Relaxed structures from a DFT study of Fe on B's site in BN (F-43m)

They can include metastable forms and reference structures, such as a clean host or a free molecule. Learned potentials proposed many of the starting structures, and made any amorphous part.

A periodic cell (B139FeN140, charge -2, atomic moments summing to 2.5 μB), relaxed in r2SCAN:
280
Lattice="0 -10.829 -7.2194 10.829 7.2194 0 7.2194 0 10.829" pbc="T T T"
N 2.751 -8.082 -6.31
N 1.062 -9.768 -6.158
N 9.767 -4.671 -6.157
B 3.618 -9.018 -5.402
B 1.817 -7.212 -5.408
B 5.416 -7.221 -5.407
B 7.213 -5.423 -5.404
B 9.013 -3.644 -5.403
B 10.865 -1.792 -5.404
N 2.747 -9.92 -4.468
N 0.909 -8.078 -4.473
N 4.521 -8.119 -4.501
N 2.718 -6.308 -4.509
N 6.311 -6.323 -4.502
N 4.519 -4.512 -4.514
N 8.082 -4.518 -4.471
N 6.319 -2.707 -4.515
N 9.929 -2.708 -4.507
B 1.812 -9.012 -3.601
B 3.613 -7.216 -3.606
B 7.216 -7.224 -3.601
B 1.812 -5.413 -3.611
B 5.415 -5.415 -3.606
B 9.014 -5.424 -3.599
B 3.618 -3.613 -3.614
B 7.209 -3.614 -3.599
B 10.826 -3.609 -3.619
B 9.031 -1.811 -3.617
B 10.835 0.016 -3.598
N 2.71 -8.111 -2.698
N 6.317 -8.124 -2.7
N 4.513 -6.315 -2.705
N 8.116 -6.325 -2.694
N 2.717 -4.518 -2.713
N 6.31 -4.511 -2.698
N 9.922 -4.515 -2.702
N 4.524 -2.713 -2.715
N 8.12 -2.706 -2.703
N 11.728 -2.702 -2.707
N 6.32 -0.904 -2.711
N 9.925 -0.897 -2.704
N 8.121 0.901 -2.709
N 11.732 0.918 -2.697
B 3.608 -9.018 -1.803
B 5.414 -7.216 -1.804
B 3.613 -5.414 -1.805
B 7.216 -5.414 -1.804
B 10.826 -5.415 -1.805
B 1.815 -3.616 -1.813
B 5.415 -3.613 -1.804
B 9.023 -3.61 -1.807
B 12.627 -3.606 -1.812
B 3.62 -1.815 -1.814
B 7.22 -1.805 -1.807
B 10.828 -1.801 -1.81
B 5.414 -0.004 -1.805
B 9.024 0.001 -1.806
B 12.633 0.01 -1.803
B 7.22 1.804 -1.804
B 10.83 1.814 -1.801
N 1.061 -1.062 -1.061
N 4.506 -8.112 -0.908
N 8.122 -8.125 -0.9
N 2.705 -6.31 -0.902
N 6.318 -6.308 -0.909
N 9.925 -6.321 -0.899
N 4.521 -4.519 -0.901
N 8.121 -4.511 -0.901
N 11.729 -4.512 -0.902
N 2.749 -2.747 -0.908
N 6.319 -2.708 -0.901
N 9.925 -2.704 -0.902
N 13.522 -2.703 -0.914
N 4.517 -0.907 -0.904
N 8.12 -0.902 -0.9
N 11.726 -0.896 -0.904
N 6.317 0.899 -0.902
N 9.922 0.905 -0.901
N 8.118 2.702 -0.901
N 11.732 2.71 -0.902
N 9.928 4.506 -0.898
B 5.406 -9.014 -0.006
B 3.605 -7.211 -0.003
B 7.215 -7.209 -0.01
B 5.415 -5.414 -0.003
B 9.024 -5.417 0.001
B 12.633 -5.414 0.001
B 3.62 -3.62 -0.004
B 7.219 -3.61 0
B 10.828 -3.608 -0.003
B 14.425 -3.603 -0.014
B 1.816 -1.816 -0.034
B 5.412 -1.806 0
B 9.023 -1.804 -0.001
B 12.628 -1.798 -0.007
B 3.6 -0.003 0.001
B 7.216 -0.001 0.002
B 10.825 0.006 -0.001
B 5.407 1.798 0.004
B 9.021 1.807 0.003
B 12.63 1.814 -0.001
B 7.206 3.596 0.007
B 10.827 3.621 0.002
B 9.011 5.402 0.036
N 6.311 -8.081 0.863
N 4.504 -6.305 0.897
N 8.123 -6.313 0.901
N 11.73 -6.319 0.902
N 2.704 -4.51 0.903
N 6.318 -4.511 0.902
N 9.927 -4.51 0.901
N 13.531 -4.511 0.899
N 4.516 -2.709 0.904
N 8.122 -2.707 0.903
N 11.729 -2.704 0.898
N 15.299 -2.699 0.86
N 2.713 -0.901 0.902
N 6.317 -0.904 0.906
N 9.925 -0.901 0.903
N 13.523 -0.892 0.894
N 4.512 0.899 0.908
N 8.118 0.9 0.906
N 11.725 0.907 0.902
N 6.305 2.693 0.907
N 9.919 2.705 0.907
N 8.08 4.47 0.911
N 11.725 4.509 0.901
B 7.185 -9.013 1.793
B 5.405 -7.209 1.795
B 9.019 -7.227 1.812
B 7.219 -5.417 1.804
B 10.83 -5.416 1.804
B 5.413 -3.609 1.805
B 9.025 -3.611 1.804
B 12.636 -3.607 1.802
B 16.232 -3.574 1.792
B 3.602 -1.798 1.8
B 7.218 -1.806 1.806
B 10.83 -1.804 1.803
B 14.43 -1.793 1.793
B 1.816 0.036 1.818
B 5.41 -0.002 1.809
B 9.022 0.001 1.806
B 12.628 0.009 1.8
B 7.212 1.799 1.811
B 10.823 1.81 1.806
B 14.43 1.812 1.802
B 9.012 3.601 1.817
B 12.621 3.619 1.798
B 10.791 5.404 1.819
N 6.158 -9.767 2.547
N 8.121 -8.117 2.709
N 6.314 -6.312 2.703
N 9.932 -6.314 2.706
N 4.508 -4.509 2.706
N 8.125 -4.512 2.706
N 11.733 -4.511 2.703
N 15.335 -4.508 2.709
N 6.319 -2.709 2.708
N 9.928 -2.707 2.706
N 13.534 -2.703 2.7
N 4.515 -0.904 2.713
N 8.122 -0.904 2.709
N 11.729 -0.899 2.704
N 15.3 -0.859 2.698
N 6.315 0.897 2.714
N 9.923 0.9 2.71
N 13.521 0.917 2.706
N 8.113 2.694 2.718
N 11.724 2.708 2.711
N 13.53 4.516 2.706
N 11.726 6.321 2.715
N 9.917 4.472 2.75
B 9.038 -9.014 3.646
B 7.221 -7.229 3.607
B 10.845 -7.208 3.616
B 5.414 -5.415 3.606
B 9.028 -5.42 3.608
B 12.644 -5.41 3.611
B 7.221 -3.613 3.609
B 10.835 -3.611 3.606
B 14.45 -3.607 3.608
Fe 18.045 -3.61 3.609
B 5.413 -1.806 3.611
B 9.026 -1.807 3.611
B 12.64 -1.804 3.603
B 16.233 -1.791 3.572
B 3.621 0.006 3.626
B 7.218 -0.004 3.616
B 10.829 0 3.61
B 14.427 0.015 3.599
B 5.417 1.804 3.62
B 9.02 1.799 3.619
B 12.626 1.812 3.607
B 10.819 3.598 3.625
B 14.432 3.615 3.606
B 12.624 5.423 3.606
N 8.127 -6.317 4.509
N 11.747 -6.307 4.513
N 6.317 -4.512 4.509
N 9.933 -4.514 4.507
N 13.539 -4.512 4.513
N 4.51 -2.708 4.511
N 8.125 -2.712 4.509
N 11.736 -2.708 4.506
N 15.338 -2.709 4.506
N 6.318 -0.907 4.514
N 9.93 -0.906 4.51
N 13.537 -0.899 4.505
N 17.15 -0.895 4.507
N 4.522 0.903 4.527
N 8.121 0.896 4.517
N 11.731 0.902 4.512
N 15.339 0.909 4.51
N 9.925 2.693 4.527
N 13.534 2.709 4.513
N 11.729 4.51 4.519
N 13.536 6.317 4.517
B 7.223 -5.422 5.408
B 10.839 -5.413 5.414
B 5.415 -3.609 5.414
B 9.031 -3.617 5.409
B 12.643 -3.61 5.411
B 7.222 -1.808 5.417
B 10.838 -1.81 5.409
B 14.449 -1.812 5.402
B 5.419 0.001 5.424
B 9.025 -0.007 5.42
B 12.641 -0.003 5.407
B 16.252 -0.004 5.405
B 7.219 1.801 5.424
B 10.826 1.797 5.422
B 14.441 1.806 5.413
B 9.021 3.601 5.423
B 12.632 3.611 5.416
B 14.438 5.416 5.415
N 8.126 -4.524 6.303
N 6.318 -2.711 6.312
N 9.937 -2.716 6.304
N 8.126 -0.91 6.315
N 11.746 -0.905 6.302
N 15.345 -0.904 6.311
N 6.317 0.903 6.32
N 9.93 0.895 6.318
N 13.538 0.903 6.315
N 17.146 0.907 6.317
N 11.732 2.705 6.32
N 15.341 2.71 6.317
N 13.536 4.512 6.32
N 15.339 6.316 6.315
B 7.226 -3.624 7.206
B 9.036 -1.817 7.211
B 12.642 -1.808 7.211
B 7.222 -0.002 7.231
B 10.844 -0.011 7.208
B 14.444 -0.004 7.213
B 9.018 1.792 7.229
B 12.635 1.803 7.222
B 16.245 1.805 7.218
B 10.825 3.603 7.225
B 14.443 3.614 7.224
B 16.251 5.421 7.226
N 8.13 -2.749 8.08
N 6.321 -0.901 8.116
N 9.97 -0.912 8.082
N 8.121 0.896 8.119
N 11.738 0.9 8.12
N 9.925 2.701 8.126
N 13.539 2.707 8.122
N 17.145 2.705 8.12
N 15.344 4.515 8.125
B 7.255 -1.818 9.012
B 9.038 -0.038 9.014
B 10.825 1.795 9.033
B 12.635 3.608 9.026
B 16.251 3.616 9.032
B 14.445 5.422 9.031
N 9.934 0.897 9.93
N 11.736 2.707 9.927
N 13.534 4.51 9.926

A periodic cell (B139FeN140, atomic moments summing to 4.6 μB), relaxed in r2SCAN:
280
Lattice="0 -10.829 -7.2194 10.829 7.2194 0 7.2194 0 10.829" pbc="T T T"
N 2.741 -8.09 -6.313
N 1.046 -9.784 -6.174
N 9.783 -4.655 -6.174
B 3.624 -9.018 -5.405
B 1.815 -7.205 -5.408
B 5.415 -7.22 -5.411
B 7.206 -5.422 -5.406
B 8.987 -3.627 -5.377
B 10.847 -1.766 -5.378
N 2.739 -9.923 -4.478
N 0.906 -8.088 -4.48
N 4.519 -8.12 -4.505
N 2.714 -6.31 -4.51
N 6.312 -6.321 -4.506
N 4.516 -4.511 -4.513
N 8.09 -4.516 -4.48
N 6.317 -2.706 -4.513
N 9.927 -2.707 -4.508
B 1.811 -9.015 -3.595
B 3.612 -7.217 -3.607
B 7.218 -7.223 -3.604
B 1.808 -5.414 -3.61
B 5.413 -5.415 -3.607
B 9.016 -5.423 -3.594
B 3.615 -3.612 -3.613
B 7.207 -3.61 -3.596
B 10.827 -3.609 -3.606
B 9.023 -1.803 -3.607
B 10.83 0.016 -3.596
N 2.709 -8.115 -2.7
N 6.318 -8.123 -2.703
N 4.513 -6.317 -2.707
N 8.118 -6.322 -2.698
N 2.714 -4.517 -2.711
N 6.311 -4.511 -2.701
N 9.924 -4.513 -2.704
N 4.521 -2.711 -2.712
N 8.12 -2.705 -2.704
N 11.729 -2.704 -2.707
N 6.318 -0.903 -2.708
N 9.925 -0.898 -2.704
N 8.121 0.902 -2.708
N 11.731 0.913 -2.699
B 3.609 -9.021 -1.804
B 5.415 -7.216 -1.806
B 3.613 -5.416 -1.805
B 7.217 -5.412 -1.803
B 10.828 -5.416 -1.802
B 1.814 -3.623 -1.812
B 5.416 -3.612 -1.802
B 9.023 -3.608 -1.803
B 12.629 -3.609 -1.807
B 3.625 -1.814 -1.813
B 7.22 -1.803 -1.803
B 10.826 -1.802 -1.804
B 5.417 -0.001 -1.806
B 9.022 0.001 -1.803
B 12.633 0.006 -1.801
B 7.219 1.803 -1.806
B 10.828 1.809 -1.801
N 1.045 -1.046 -1.045
N 4.508 -8.116 -0.907
N 8.123 -8.123 -0.902
N 2.706 -6.313 -0.901
N 6.318 -6.31 -0.908
N 9.926 -6.318 -0.901
N 4.519 -4.518 -0.901
N 8.122 -4.511 -0.901
N 11.73 -4.512 -0.902
N 2.739 -2.739 -0.906
N 6.318 -2.707 -0.901
N 9.925 -2.705 -0.902
N 13.526 -2.705 -0.911
N 4.515 -0.905 -0.904
N 8.12 -0.901 -0.9
N 11.728 -0.899 -0.903
N 6.317 0.9 -0.902
N 9.924 0.904 -0.901
N 8.118 2.703 -0.902
N 11.732 2.709 -0.901
N 9.926 4.508 -0.901
B 5.407 -9.016 -0.013
B 3.606 -7.214 -0.002
B 7.219 -7.206 -0.012
B 5.417 -5.413 -0.002
B 9.026 -5.413 0
B 12.632 -5.415 0
B 3.623 -3.622 0
B 7.22 -3.609 0.001
B 10.828 -3.608 -0.001
B 14.423 -3.608 -0.015
B 1.842 -1.842 -0.017
B 5.416 -1.806 0.002
B 9.023 -1.804 0.001
B 12.628 -1.802 -0.004
Fe 0 0 0.001
B 3.613 -0.002 0.001
B 7.218 -0.001 0.002
B 10.826 0.003 0
B 5.412 1.8 0.001
B 9.021 1.803 0.002
B 12.632 1.807 0.002
B 7.204 3.594 0.002
B 10.827 3.608 0.002
B 8.986 5.377 0.018
N 6.313 -8.09 0.871
N 4.507 -6.308 0.899
N 8.124 -6.314 0.901
N 11.731 -6.318 0.901
N 2.706 -4.512 0.904
N 6.318 -4.511 0.903
N 9.928 -4.51 0.901
N 13.532 -4.512 0.899
N 4.516 -2.709 0.905
N 8.122 -2.707 0.903
N 11.73 -2.705 0.9
N 15.308 -2.702 0.87
N 2.711 -0.902 0.903
N 6.317 -0.904 0.905
N 9.926 -0.901 0.903
N 13.527 -0.896 0.897
N 4.512 0.9 0.906
N 8.12 0.901 0.905
N 11.727 0.905 0.902
N 6.308 2.697 0.905
N 9.922 2.705 0.906
N 8.089 4.479 0.907
N 11.729 4.509 0.903
B 7.202 -8.987 1.768
B 5.406 -7.204 1.796
B 9.027 -7.217 1.804
B 7.221 -5.413 1.804
B 10.83 -5.413 1.803
B 5.416 -3.61 1.806
B 9.025 -3.609 1.804
B 12.633 -3.608 1.802
B 16.206 -3.591 1.767
B 3.612 -1.806 1.807
B 7.22 -1.806 1.806
B 10.828 -1.804 1.804
B 14.424 -1.795 1.795
B 1.842 0.018 1.843
B 5.415 -0.003 1.808
B 9.023 -0.001 1.806
B 12.628 0.005 1.803
B 7.215 1.799 1.808
B 10.826 1.805 1.807
B 14.434 1.81 1.805
B 9.014 3.594 1.815
B 12.632 3.609 1.807
B 10.809 5.378 1.843
N 6.175 -9.784 2.564
N 8.122 -8.118 2.707
N 6.316 -6.314 2.705
N 9.931 -6.314 2.705
N 4.511 -4.511 2.707
N 8.124 -4.512 2.706
N 11.733 -4.511 2.705
N 15.337 -4.511 2.707
N 6.319 -2.709 2.708
N 9.928 -2.707 2.706
N 13.534 -2.704 2.703
N 4.515 -0.905 2.712
N 8.122 -0.904 2.709
N 11.73 -0.901 2.706
N 15.309 -0.869 2.701
N 6.316 0.898 2.711
N 9.925 0.901 2.709
N 13.526 0.912 2.707
N 8.116 2.698 2.714
N 11.728 2.707 2.711
N 9.921 4.48 2.741
N 13.535 4.513 2.708
N 11.729 6.318 2.713
B 9.063 -8.987 3.628
B 7.22 -7.216 3.608
B 10.845 -7.205 3.611
B 5.414 -5.412 3.609
B 9.027 -5.414 3.607
B 12.638 -5.411 3.608
B 7.221 -3.611 3.609
B 10.832 -3.61 3.606
B 14.437 -3.608 3.608
B 5.416 -1.807 3.611
B 9.025 -1.806 3.609
B 12.634 -1.803 3.607
B 16.207 -1.767 3.59
B 3.624 0.001 3.626
B 7.219 -0.004 3.613
B 10.829 0 3.61
B 14.425 0.016 3.606
B 5.418 1.803 3.616
B 9.023 1.799 3.615
B 12.629 1.809 3.61
B 10.825 3.596 3.626
B 14.437 3.61 3.61
B 12.633 5.414 3.614
N 8.125 -6.317 4.51
N 11.742 -6.309 4.512
N 6.317 -4.512 4.511
N 9.93 -4.513 4.508
N 13.538 -4.511 4.513
N 4.511 -2.708 4.512
N 8.124 -2.71 4.511
N 11.734 -2.708 4.508
N 15.338 -2.707 4.51
N 6.318 -0.905 4.514
N 9.928 -0.904 4.511
N 13.536 -0.899 4.509
N 17.147 -0.897 4.51
N 4.52 0.902 4.523
N 8.122 0.898 4.515
N 11.731 0.902 4.512
N 15.339 0.907 4.512
N 9.926 2.697 4.522
N 13.535 2.709 4.513
N 11.731 4.51 4.517
N 13.537 6.316 4.516
B 7.22 -5.417 5.41
B 10.835 -5.411 5.413
B 5.414 -3.61 5.413
B 9.027 -3.614 5.409
B 12.636 -3.608 5.413
B 7.221 -1.808 5.413
B 10.835 -1.807 5.409
B 14.438 -1.803 5.413
B 5.418 -0.002 5.419
B 9.026 -0.003 5.415
B 12.638 0 5.41
B 16.243 0.004 5.414
B 7.221 1.803 5.417
B 10.829 1.8 5.419
B 14.439 1.807 5.415
B 9.024 3.605 5.42
B 12.634 3.61 5.417
B 14.438 5.412 5.415
N 8.124 -4.521 6.307
N 6.317 -2.711 6.313
N 9.933 -2.713 6.308
N 8.125 -0.907 6.315
N 11.742 -0.903 6.307
N 15.342 -0.902 6.315
N 6.318 0.903 6.319
N 9.93 0.899 6.317
N 13.538 0.903 6.316
N 17.145 0.906 6.318
N 11.732 2.706 6.319
N 15.34 2.709 6.317
N 13.536 4.511 6.319
N 15.339 6.315 6.315
B 7.221 -3.625 7.204
B 9.034 -1.815 7.204
B 12.639 -1.805 7.215
B 7.221 -0.002 7.218
B 10.845 -0.004 7.206
B 14.439 0 7.218
B 9.026 1.803 7.219
B 12.636 1.805 7.22
B 16.242 1.805 7.219
B 10.829 3.608 7.22
B 14.439 3.61 7.22
B 16.243 5.413 7.217
N 8.127 -2.74 8.089
N 6.318 -0.903 8.117
N 9.96 -0.909 8.09
N 8.122 0.9 8.119
N 11.736 0.902 8.12
N 9.927 2.705 8.123
N 13.538 2.707 8.121
N 17.144 2.705 8.12
N 15.342 4.513 8.122
B 7.238 -1.843 8.987
B 9.063 -0.02 8.988
B 10.833 1.804 9.024
B 12.634 3.609 9.022
B 16.242 3.607 9.024
B 14.436 5.414 9.023
N 9.932 0.9 9.928
N 11.735 2.708 9.925
N 13.534 4.51 9.925

A periodic cell (B63FeN64, charge +2, net moment 1 μB), relaxed in HSE06:
128
Lattice="-7.2194 0 7.2194 0 7.2194 7.2194 -7.2194 7.2194 0" pbc="T T T"
B -1.854 1.847 0.015
B -3.611 3.607 0.004
B -5.368 5.367 0.015
Fe -7.221 7.216 0.021
B -1.858 0.02 1.849
B -0.023 1.848 1.847
B -5.408 3.598 1.809
B -1.814 3.615 1.809
B -7.199 5.366 1.846
B -3.601 5.404 1.81
B -5.364 7.194 1.849
N -2.71 2.706 2.704
N -4.512 4.508 2.704
N -6.317 6.312 2.705
N -8.124 8.12 2.705
B -3.613 0.008 3.609
B -5.409 1.809 3.599
B -1.815 1.81 3.616
B -7.212 3.606 3.609
B -3.611 3.607 3.607
B -0.011 3.608 3.609
B -9.026 5.412 3.619
B -5.408 5.404 3.616
B -1.814 5.404 3.599
B -7.221 7.216 3.618
B -3.609 7.206 3.609
B -5.415 9.021 3.619
N -4.512 2.706 4.506
N -6.316 4.508 4.507
N -2.71 4.508 4.506
N -8.122 6.314 4.508
N -4.514 6.311 4.507
N -9.928 8.122 4.508
N -6.32 8.118 4.508
N -8.125 9.925 4.507
B -5.372 0.02 5.368
B -7.198 1.842 5.37
B -3.601 1.81 5.404
B -9.026 3.616 5.415
B -5.408 3.616 5.404
B -1.814 3.598 5.404
B -10.819 5.411 5.414
B -7.218 5.413 5.414
B -3.621 5.404 5.404
B -0.024 5.372 5.37
B -9.022 7.219 5.414
B -5.419 7.214 5.414
B -1.851 7.193 5.368
B -7.224 9.02 5.414
B -3.623 9.022 5.414
B -5.416 10.818 5.415
N -6.316 2.707 6.31
N -8.121 4.51 6.313
N -4.514 4.509 6.309
N -9.925 6.315 6.313
N -6.319 6.314 6.313
N -2.717 6.311 6.31
N -11.725 8.122 6.31
N -8.123 8.12 6.313
N -4.517 8.118 6.313
N -9.928 9.924 6.31
N -6.32 9.924 6.313
N -8.125 11.726 6.31
B -5.367 1.848 7.19
B -7.22 3.618 7.217
B -3.611 3.607 7.204
B -9.022 5.413 7.22
B -5.419 5.413 7.215
B -1.855 5.366 7.19
B -10.814 7.217 7.217
B -7.221 7.217 7.217
B -3.627 7.216 7.217
B -9.023 9.02 7.215
B -5.42 9.02 7.22
B -7.221 10.815 7.217
N -8.124 2.706 8.119
N -9.927 4.509 8.12
N -6.319 4.51 8.117
N -11.725 6.312 8.12
N -8.123 6.314 8.118
N -4.517 6.314 8.118
N -9.925 8.119 8.118
N -6.319 8.119 8.118
N -2.717 8.122 8.12
N -11.719 9.936 8.122
N -8.123 9.924 8.118
N -4.514 9.924 8.12
N -9.942 11.717 8.122
N -6.317 11.727 8.119
N -13.428 8.206 8.202
N -8.233 13.447 8.202
B -5.416 3.619 9.023
B -7.224 5.414 9.02
B -3.626 5.412 9.024
B -9.022 7.214 9.021
B -5.42 7.219 9.021
B -10.816 9.021 9.024
B -7.218 9.02 9.02
B -3.621 9.029 9.029
B -9.026 10.815 9.023
N -8.125 4.508 9.923
N -9.927 6.312 9.923
N -6.32 6.314 9.922
N -11.718 8.12 9.935
N -8.122 8.119 9.922
N -4.514 8.122 9.923
N -13.536 9.934 9.933
N -9.926 9.923 9.924
N -6.316 9.925 9.924
N -11.735 11.729 9.924
N -8.125 11.719 9.932
N -9.942 13.532 9.935
B -5.417 5.413 10.818
B -7.221 7.217 10.815
B -9.025 9.02 10.818
B -10.831 10.826 10.828
N -8.125 6.312 11.724
N -9.938 8.121 11.719
N -6.317 8.122 11.724
N -11.734 9.924 11.729
N -8.125 9.93 11.722
N -13.536 11.722 11.721
N -9.927 11.728 11.729
N -11.722 13.532 11.719
N -8.217 8.192 13.454
N -9.939 9.933 13.533
N -11.722 11.719 13.534
N -13.444 13.461 13.454

A periodic cell (B63FeN64, charge +1), relaxed in HSE06:
128
Lattice="-7.2194 0 7.2194 0 7.2194 7.2194 -7.2194 7.2194 0" pbc="T T T"
B -3.612 3.61 0.001
Fe -7.222 7.219 0.011
B -1.845 0.004 1.842
B -3.618 1.809 1.81
B -0.006 1.843 1.843
B -5.413 3.604 1.809
B -1.812 3.616 1.809
B -7.218 5.376 1.842
B -3.607 5.41 1.809
B -5.379 7.214 1.842
N -2.71 2.708 2.706
N -4.514 4.511 2.707
N -6.319 6.316 2.709
N -8.125 8.122 2.709
B -3.613 0.003 3.611
B -5.413 1.809 3.605
B -1.812 1.81 3.616
B -7.219 3.609 3.611
B -3.612 3.609 3.61
B -0.004 3.61 3.611
B -9.028 5.413 3.62
B -5.412 5.41 3.616
B -1.811 5.41 3.604
B -7.222 7.219 3.618
B -3.612 7.216 3.611
B -5.415 9.026 3.62
N -4.514 2.708 4.51
N -6.319 4.512 4.511
N -2.71 4.511 4.51
N -8.125 6.317 4.512
N -4.515 6.316 4.511
N -9.929 8.122 4.511
N -6.319 8.122 4.511
N -8.125 9.927 4.511
B -5.383 0.004 5.379
B -7.219 1.839 5.379
B -3.607 1.809 5.41
B -9.028 3.618 5.414
B -5.413 3.615 5.41
B -1.812 3.603 5.41
B -10.824 5.412 5.414
B -7.221 5.416 5.417
B -3.618 5.41 5.41
B -0.005 5.379 5.379
B -9.025 7.221 5.417
B -5.418 7.218 5.416
B -1.842 7.216 5.379
B -7.223 9.023 5.416
B -3.62 9.026 5.414
B -5.415 10.821 5.414
N -6.319 2.711 6.315
N -8.125 4.513 6.315
N -4.515 4.512 6.314
N -9.928 6.316 6.315
N -6.319 6.317 6.316
N -2.713 6.316 6.315
N -11.73 8.122 6.315
N -8.124 8.122 6.315
N -4.515 8.121 6.315
N -9.929 9.926 6.315
N -6.319 9.926 6.316
N -8.125 11.728 6.314
B -5.381 1.841 7.213
B -7.222 3.617 7.22
B -3.612 3.61 7.215
B -9.025 5.416 7.221
B -5.419 5.416 7.219
B -1.844 5.378 7.213
B -10.824 7.219 7.22
B -7.222 7.219 7.22
B -3.62 7.219 7.22
B -9.025 9.022 7.218
B -5.418 9.023 7.221
B -1.844 9.061 7.22
B -7.222 10.821 7.22
B -5.38 12.597 7.22
N -8.125 2.711 8.121
N -9.929 4.512 8.121
N -6.319 4.513 8.12
N -11.73 6.316 8.12
N -8.124 6.317 8.12
N -4.516 6.317 8.12
N -9.928 8.122 8.121
N -6.319 8.121 8.12
N -2.714 8.122 8.12
N -11.72 9.94 8.124
N -8.125 9.925 8.121
N -4.515 9.926 8.121
N -9.943 11.717 8.124
N -6.319 11.727 8.12
N -13.441 8.219 8.217
N -8.222 13.438 8.217
B -5.415 3.619 9.027
B -7.223 5.416 9.024
B -3.622 5.413 9.027
B -9.025 7.218 9.023
B -5.419 7.22 9.023
B -10.822 9.025 9.027
B -7.221 9.022 9.023
B -9.028 10.819 9.027
N -8.125 4.512 9.925
N -9.929 6.316 9.925
N -6.319 6.317 9.925
N -11.72 8.123 9.939
N -8.125 8.122 9.924
N -4.515 8.122 9.925
N -13.537 9.94 9.939
N -9.929 9.926 9.926
N -6.319 9.926 9.925
N -11.734 11.731 9.926
N -8.125 11.717 9.939
N -9.943 13.534 9.939
B -5.415 5.412 10.821
B -7.222 7.219 10.822
B -9.028 9.026 10.821
B -10.832 10.829 10.83
N -8.125 6.316 11.726
N -9.942 8.124 11.718
N -6.319 8.122 11.726
N -11.734 9.926 11.731
N -8.126 9.939 11.718
N -13.537 11.719 11.718
N -9.929 11.731 11.731
N -11.722 13.534 11.717
N -8.217 8.214 13.441
N -13.446 13.444 13.441
N -9.942 9.939 13.535
N -11.721 11.718 13.535

A periodic cell (B63FeN64, net moment 5 μB), relaxed in HSE06:
128
Lattice="-7.2194 0 7.2194 0 7.2194 7.2194 -7.2194 7.2194 0" pbc="T T T"
Fe -7.219 7.219 0.005
B -3.613 1.805 1.807
B -5.414 3.607 1.807
B -1.806 3.612 1.807
B -3.607 5.413 1.807
N -2.707 2.707 2.706
N -4.512 4.512 2.706
N -6.318 6.318 2.71
N -8.12 8.12 2.709
B -5.414 1.805 3.608
B -3.609 3.609 3.61
B -9.029 5.409 3.618
B -5.413 5.413 3.613
B -1.806 5.413 3.608
B -7.219 7.219 3.614
B -9.025 9.025 3.613
B -5.41 9.028 3.618
N -4.512 2.707 4.511
N -6.316 4.512 4.511
N -2.707 4.511 4.511
N -8.123 6.315 4.512
N -4.513 6.316 4.511
N -9.926 8.121 4.511
N -6.316 8.122 4.512
N -8.122 9.926 4.511
B -9.028 3.616 5.411
B -5.414 3.612 5.414
B -10.822 5.41 5.411
B -7.219 5.414 5.416
B -3.612 5.413 5.414
B -9.024 7.219 5.416
B -5.415 7.218 5.416
B -10.826 9.025 5.414
B -7.22 9.023 5.416
B -3.617 9.028 5.411
B -9.025 10.826 5.414
B -5.41 10.822 5.411
N -6.318 2.71 6.317
N -8.123 4.513 6.315
N -4.513 4.512 6.315
N -9.925 6.315 6.315
N -6.317 6.317 6.316
N -2.711 6.317 6.317
N -11.727 8.12 6.317
N -8.121 8.121 6.316
N -4.513 8.122 6.315
N -9.926 9.926 6.316
N -6.316 9.925 6.315
N -8.121 11.727 6.317
B -7.219 3.613 7.22
B -9.024 5.414 7.221
B -5.415 5.414 7.22
B -10.825 7.219 7.22
B -7.219 7.219 7.22
B -3.613 7.218 7.22
B -9.024 9.023 7.22
B -5.415 9.023 7.221
B -12.599 9.058 7.237
B -10.829 10.828 7.223
B -7.22 10.825 7.22
B -9.059 12.598 7.237
N -8.12 2.711 8.119
N -9.926 4.512 8.121
N -6.316 4.513 8.122
N -11.727 6.317 8.119
N -8.121 6.317 8.121
N -4.513 6.315 8.122
N -9.925 8.123 8.122
N -6.317 8.121 8.121
N -2.711 8.12 8.119
N -11.708 9.949 8.122
N -8.123 9.925 8.122
N -4.512 9.926 8.121
N -9.949 11.708 8.122
N -6.318 11.727 8.119
N -13.396 8.261 8.26
N -8.262 13.395 8.26
B -7.22 5.414 9.025
B -9.024 7.218 9.025
B -5.415 7.219 9.025
B -10.821 9.028 9.03
B -7.219 9.023 9.025
B -12.629 10.836 9.03
B -9.028 10.821 9.03
B -10.836 12.629 9.03
B -12.598 7.237 9.06
B -14.42 9.059 9.06
B -7.238 12.598 9.059
B -9.06 14.42 9.06
N -8.122 4.512 9.925
N -9.926 6.316 9.925
N -6.316 6.315 9.924
N -11.709 8.122 9.949
N -8.123 8.122 9.924
N -4.513 8.121 9.925
N -13.535 9.949 9.948
N -9.927 9.926 9.926
N -6.317 9.926 9.925
N -11.731 11.731 9.926
N -8.122 11.708 9.948
N -9.949 13.535 9.949
B -10.829 7.222 10.83
B -7.219 7.219 10.826
B -9.028 9.028 10.823
B -14.435 10.828 10.83
B -10.829 10.828 10.83
B -7.223 10.828 10.83
B -12.629 12.629 10.823
B -10.829 14.435 10.83
N -8.121 6.317 11.726
N -9.949 8.122 11.708
N -6.318 8.12 11.726
N -11.731 9.926 11.731
N -8.123 9.948 11.708
N -13.535 11.709 11.708
N -9.927 11.731 11.731
N -11.709 13.535 11.708
B -9.058 7.237 12.6
B -7.238 9.057 12.6
B -14.42 12.599 12.6
B -12.6 14.42 12.6
N -8.26 8.259 13.397
N -13.398 13.398 13.397
N -9.949 9.948 13.535
N -11.709 11.708 13.535
B -9.059 9.058 14.42
B -10.829 10.828 14.436
B -12.599 12.599 14.42
